Relaxed structures: Na4CuPdF8

Biaxial strain was applied to Na4CuPdF8 in the (100) plane. Positive strain is tensile. Indices refer to the conventional cell of the ordered crystal (P-1). The atoms and the rest of the lattice relaxed, so that the only stress is the imposed one.

Na4CuPdF8 (P-1), -1.6% biaxial strain in the (100) plane, spin-polarized, relaxed in r2SCAN:
{"group": "P-1", "cell": {"a": 3.356, "b": 5.656, "c": 9.145, "alpha": 87.43, "beta": 87.51, "gamma": 87.19}, "sites": [["Cu", "1g", 0, 0.5, 0.5], ["F", "2i", 0.0336, 0.3858, 0.3091], ["F", "2i", 0.0539, 0.8923, 0.2078], ["F", "2i", 0.3327, 0.7185, 0.9473], ["F", "2i", 0.4187, 0.2662, 0.5507], ["Na", "2i", 0.4506, 0.4002, 0.815], ["Na", "2i", 0.462, 0.9009, 0.6787], ["Pd", "1a", 0, 0, 0]]}

Na4CuPdF8 (P-1), -1.6% biaxial strain in the (100) plane, spin-polarized, relaxed in PBEsol:
{"group": "P-1", "cell": {"a": 3.392, "b": 5.711, "c": 9.166, "alpha": 87.5, "beta": 87.64, "gamma": 86.36}, "sites": [["Cu", "1g", 0, 0.5, 0.5], ["F", "2i", 0.0349, 0.3879, 0.3092], ["F", "2i", 0.0554, 0.8956, 0.2064], ["F", "2i", 0.327, 0.7188, 0.9478], ["F", "2i", 0.4106, 0.2655, 0.5511], ["Na", "2i", 0.4477, 0.3981, 0.8158], ["Na", "2i", 0.4594, 0.8984, 0.6789], ["Pd", "1a", 0, 0, 0]]}

Na4CuPdF8 (P-1), -0.8% biaxial strain in the (100) plane, spin-polarized, relaxed in r2SCAN:
{"group": "P-1", "cell": {"a": 3.323, "b": 5.702, "c": 9.22, "alpha": 87.43, "beta": 87.5, "gamma": 87.14}, "sites": [["Cu", "1g", 0, 0.5, 0.5], ["F", "2i", 0.0327, 0.3869, 0.3101], ["F", "2i", 0.0527, 0.8938, 0.2066], ["F", "2i", 0.3233, 0.7154, 0.9488], ["F", "2i", 0.4179, 0.2652, 0.5502], ["Na", "2i", 0.4514, 0.4011, 0.816], ["Na", "2i", 0.4629, 0.9014, 0.6779], ["Pd", "1a", 0, 0, 0]]}

Na4CuPdF8 (P-1), -0.8% biaxial strain in the (100) plane, spin-polarized, relaxed in PBEsol:
{"group": "P-1", "cell": {"a": 3.36, "b": 5.757, "c": 9.241, "alpha": 87.5, "beta": 87.62, "gamma": 86.29}, "sites": [["Cu", "1g", 0, 0.5, 0.5], ["F", "2i", 0.0341, 0.3892, 0.3102], ["F", "2i", 0.0543, 0.8973, 0.2053], ["F", "2i", 0.3166, 0.7154, 0.9495], ["F", "2i", 0.4097, 0.2644, 0.5506], ["Na", "2i", 0.4483, 0.3988, 0.8167], ["Na", "2i", 0.4602, 0.8987, 0.6782], ["Pd", "1a", 0, 0, 0]]}

Na4CuPdF8 (P-1), +0.8% biaxial strain in the (100) plane, spin-polarized, relaxed in r2SCAN:
{"group": "P-1", "cell": {"a": 3.263, "b": 5.794, "c": 9.368, "alpha": 87.43, "beta": 87.49, "gamma": 86.91}, "sites": [["Cu", "1g", 0, 0.5, 0.5], ["F", "2i", 0.0304, 0.3891, 0.3119], ["F", "2i", 0.0501, 0.8969, 0.2042], ["F", "2i", 0.3029, 0.7095, 0.9523], ["F", "2i", 0.4157, 0.2629, 0.5491], ["Na", "2i", 0.4523, 0.403, 0.8184], ["Na", "2i", 0.4648, 0.9024, 0.6761], ["Pd", "1a", 0, 0, 0]]}

Na4CuPdF8 (P-1), +0.8% biaxial strain in the (100) plane, spin-polarized, relaxed in PBEsol:
{"group": "P-1", "cell": {"a": 3.298, "b": 5.85, "c": 9.39, "alpha": 87.5, "beta": 87.57, "gamma": 86.02}, "sites": [["Cu", "1g", 0, 0.5, 0.5], ["F", "2i", 0.032, 0.392, 0.312], ["F", "2i", 0.0526, 0.9017, 0.2031], ["F", "2i", 0.2915, 0.7082, 0.9538], ["F", "2i", 0.4067, 0.2617, 0.5492], ["Na", "2i", 0.449, 0.4004, 0.8194], ["Na", "2i", 0.462, 0.8995, 0.6762], ["Pd", "1a", 0, 0, 0]]}

Na4CuPdF8 (P-1), +1.6% biaxial strain in the (100) plane, spin-polarized, relaxed in r2SCAN:
{"group": "P-1", "cell": {"a": 3.237, "b": 5.84, "c": 9.443, "alpha": 87.43, "beta": 87.44, "gamma": 86.72}, "sites": [["Cu", "1g", 0, 0.5, 0.5], ["F", "2i", 0.0295, 0.3906, 0.3127], ["F", "2i", 0.0495, 0.8989, 0.2031], ["F", "2i", 0.2922, 0.7069, 0.9542], ["F", "2i", 0.4142, 0.2617, 0.5483], ["Na", "2i", 0.4523, 0.4039, 0.8198], ["Na", "2i", 0.4657, 0.9028, 0.6752], ["Pd", "1a", 0, 0, 0]]}

Na4CuPdF8 (P-1), +1.6% biaxial strain in the (100) plane, spin-polarized, relaxed in PBEsol:
{"group": "P-1", "cell": {"a": 3.271, "b": 5.896, "c": 9.465, "alpha": 87.5, "beta": 87.5, "gamma": 85.78}, "sites": [["Cu", "1g", 0, 0.5, 0.5], ["F", "2i", 0.0314, 0.3937, 0.3127], ["F", "2i", 0.0528, 0.9044, 0.202], ["F", "2i", 0.2774, 0.7047, 0.9563], ["F", "2i", 0.4048, 0.2601, 0.5484], ["Na", "2i", 0.4483, 0.4012, 0.8209], ["Na", "2i", 0.4628, 0.8999, 0.6751], ["Pd", "1a", 0, 0, 0]]}

Na4CuPdF8 (P-1), +1.6% biaxial strain in the (100) plane, other dimensions held, spin-polarized, relaxed in r2SCAN:
{"group": "P-1", "cell": {"a": 3.292, "b": 5.84, "c": 9.443, "alpha": 87.43, "beta": 87.42, "gamma": 86.92}, "sites": [["Cu", "1g", 0, 0.5, 0.5], ["F", "2i", 0.0286, 0.3902, 0.3128], ["F", "2i", 0.0487, 0.8983, 0.2031], ["F", "2i", 0.2996, 0.7106, 0.953], ["F", "2i", 0.4105, 0.2637, 0.5482], ["Na", "2i", 0.4539, 0.4041, 0.8189], ["Na", "2i", 0.4664, 0.9026, 0.676], ["Pd", "1a", 0, 0, 0]]}

Na4CuPdF8 (P-1), +1.6% biaxial strain in the (100) plane, other dimensions held, spin-polarized, relaxed in PBEsol:
{"group": "P-1", "cell": {"a": 3.328, "b": 5.896, "c": 9.465, "alpha": 87.5, "beta": 87.57, "gamma": 86.12}, "sites": [["Cu", "1g", 0, 0.5, 0.5], ["F", "2i", 0.0298, 0.3936, 0.3128], ["F", "2i", 0.0507, 0.9036, 0.2019], ["F", "2i", 0.287, 0.7092, 0.9549], ["F", "2i", 0.4002, 0.2621, 0.5482], ["Na", "2i", 0.4512, 0.4014, 0.8201], ["Na", "2i", 0.4641, 0.8994, 0.6761], ["Pd", "1a", 0, 0, 0]]}
